Crystal record: Zr3TaAl2C2 (P3m1)

Zr3TaAl2C2 was modelled from Zr3TiAl2C2 (P3m1; itself made from Zr2AlC by substitution) by replacing Ti by Ta.

r2SCAN: meta-GGA DFT (VASP), gave the structure
PBE: plane-wave DFT (VASP), relaxed for itself
MACE-MPA-0: machine-learned potential, relaxed for itself

Computing times, on virtual CPUs of a shared server
Method | k-points | One run
r2SCAN (VASP) | 13×13×3 | not given
r2SCAN (GPAW) | 13×13×3 | 3.1 min on 8 CPUs
PBE (VASP) | 13×13×3 | not given
MS2 (GPAW) | 13×13×3 | 2.6 min on 8 CPUs
MACE-MPA-0 | n/a | under 1 s on 1 CPU
One run is the wall time to compute the 8-atom cell from scratch, at fixed geometry with those k-points, plus any analysis of its bands, orbitals and charges, which differs between methods.

The density of states is a broadened average over interpolated bands, and can be 20% or more from the value at the Fermi level itself. The formation energy's elemental references include diamond-cubic C.

Trigonal, P3m1 (No. 156), with a = 3.251 Å, c = 14.405 Å
C 1c (2/3, 1/3, 0.0095), 1c (2/3, 1/3, 0.4968)
Al 1a (0, 0, 0.2427), 1b (1/3, 2/3, 0.7518)
Ta 1b (1/3, 2/3, 0.0899)
Zr 1a (0, 0, 0.9171), 1b (1/3, 2/3, 0.4065), 1a (0, 0, 0.5857)

Method | Formation energy (eV/atom) | Volume per atom (Å³) | Bulk modulus (GPa) | Density of states at E_F (states/eV per atom)
r2SCAN | −0.731 | 16.48 | n/a | 0.34
PBE | −0.670 | 16.57 | n/a | 0.36
MACE-MPA-0 | −0.649 | 16.44 | 135 | n/a

It has no band gap in r2SCAN, and the states at the Fermi level are mainly Zr d and Ta d.

At 0 K, MACE-MPA-0 finds no imaginary vibration in a supercell of 32 atoms.